Crystal record: YTaGa (P4/nmm)

This crystal was built from ScTaGa (P4/nmm) by replacing Sc by Y.

Structure relaxed by r2SCAN in our DFT code. Relaxed separately: PBEsol (our DFT code).

Computing times, on virtual CPUs of a shared AMD EPYC server
Method | k-points | One run
r2SCAN (our DFT code) | 9×9×5 | 36 s on 1 CPU
PBEsol (our DFT code) | 9×9×5 | 17 s on 1 CPU
r2SCAN+rVV10 (VASP) | 9×9×5 | not given
HSE06 (our DFT code) | 7×7×4 | 85 s on 2 CPUs
HSE12s (our DFT code) | 7×7×4 | 61 s on 2 CPUs
One run is the wall time to compute the 6-atom cell from scratch, at fixed geometry with those k-points, plus any analysis of its bands, orbitals and charges, which differs between methods.

The plasma energy is the unscreened one, from the bands' slopes on the Fermi surface, which was sampled on a fine grid of its own, and not on the k-mesh. It is not the plasmon's energy, which is shifted by transitions between bands. Among metals that have been measured, Drude fits to optical data mostly come within 10% of such values for simple and noble metals. They are up to about 40% lower for transition metals and their compounds, and lower still for strongly correlated ones. The mean over directions is a root mean square, and can be far from the value in any one direction: here the values in the basal plane and along c differ by a factor of up to 5.4. In so anisotropic a metal, the value for the direction that conducts least is rough, and can be off twofold or more. Spin-orbit coupling can matter with Ta: in tests on metals with 5d elements, it lowered the plasma energy by 5% typically and 17% at most. The resistivity is only the part that phonons cause in a perfect, ordered crystal, by the Boltzmann equation with harmonic phonons and no thermal expansion. In tests, half of 74 compounds measured 1.1 to 2 times r2SCAN's value, or 1.2 to 2.1 times PBEsol's, in part from their defects. A quarter measured more, carbides often several times as much, and a few about a third less than was computed. Spin-orbit coupling is left out, and can matter with Ta: in tests with Ta, W, Re, Ir and Pt, leaving it out put the resistivity 4 to 36% low. The mean over directions is the inverse of the mean conductivity, and is near a polycrystal's value.

The crystal is tetragonal (P4/nmm). Its primitive cell in extended XYZ format, in Å:
6
Lattice="4.0431 0 0 0 4.0431 0 0 0 7.9964" pbc="T T T"
Y 2.022 0 2.696
Y 0 2.022 5.301
Ga 2.022 0 6.035
Ga 0 2.022 1.962
Ta 0 0 0
Ta 2.022 2.022 0

Method | Formation energy (eV/atom) | Volume per atom (Å³) | Resistivity from phonons at 300 K (mean over directions), in μΩ cm | Drude plasma energy (mean over directions), in eV
r2SCAN | −0.441 | 21.79 | 24.8 | 3.42
PBEsol | −0.384 | 21.12 | 32.0 | 3.50

It has no band gap in r2SCAN, and the states at the Fermi level are mainly Ta d and Y d. It has none in HSE06 or HSE12s either. The machine-learned potential SevenNet-l3i5 disagrees on the formation energy, giving −0.250 eV/atom. TM in the program VASP has no result, as its relaxation didn't settle in 14 steps.

At 0 K, r2SCAN finds no imaginary vibration in a supercell of 108 atoms.